Crystal record: Zr3AlC (Cmcm)

The starting structure is a calculated one from the Alexandria database (agm003722723).

How was it computed?
The geometry is from r2SCAN (our DFT code, 500 eV cutoff) under symmetry constraints. Single-point runs followed with the hybrid HSE06 (our DFT code). Values from PBEsol (our DFT code) and the machine-learned potential PET-OMat-S follow a separate relaxation.

Computing times, on virtual CPUs of a shared AMD EPYC server
Method | k-points | One run
r2SCAN (our DFT code) | 10×10×4 | 87 s on 1 CPU
r2SCAN (GPAW) | 10×10×4 | not given
PBEsol (our DFT code) | 10×10×4 | 54 s on 1 CPU
v2-sregTM (VASP) | 10×10×4 | not given
r2SCAN+SOC (our DFT code) | 10×10×4 | 2 min on 2 CPUs
HSE06 (our DFT code) | 10×10×4 | 48 s on 8 CPUs
HSE12s (our DFT code) | 10×10×4 | 57 s on 8 CPUs
PET-OMat-S | n/a | under 1 s on 1 CPU
One run is the wall time to compute the 10-atom cell from scratch, at fixed geometry with those k-points, plus any analysis of its bands, orbitals and charges, which differs between methods.

The formation energy's elemental references include diamond-cubic C. HSE06 tends to make a metal's bands too wide and its moments too large, so a GGA is often nearer to measurement. The density of states is a broadened average over interpolated bands, and can be 20% or more from the value at the Fermi level itself.

What does the calculation predict?
Method | Formation energy (eV/atom) | Volume per atom (Å³) | Bulk modulus (GPa) | Density of states within 0.4 eV of E_F (states/eV per atom)
r2SCAN | −0.714 | 18.20 | n/a | 0.64
HSE06 | n/a | n/a | n/a | 0.50
PBEsol | −0.638 | 17.69 | n/a | 0.71
PET-OMat-S | −0.633 | 18.12 | 121 | n/a

It has no band gap in r2SCAN, and the states at the Fermi level are mainly Zr d. It has none in HSE06 or HSE12s either.

What is known of its stability?
At 0 K, PET-OMat-S finds no imaginary vibration in a supercell of 40 atoms.

Where are the atoms?
data_Zr3AlC
_symmetry_space_group_name_H-M 'Cmcm'
_symmetry_Int_Tables_number 63
_cell_length_a 3.409
_cell_length_b 11.67
_cell_length_c 9.151
_cell_angle_alpha 90
_cell_angle_beta 90
_cell_angle_gamma 90
loop_
_atom_site_label
_atom_site_fract_x
_atom_site_fract_y
_atom_site_fract_z
C1 0 0 0
Al1 0 0.251 0.25
Zr1 0 0.0437 0.75
Zr2 0 0.6279 0.0418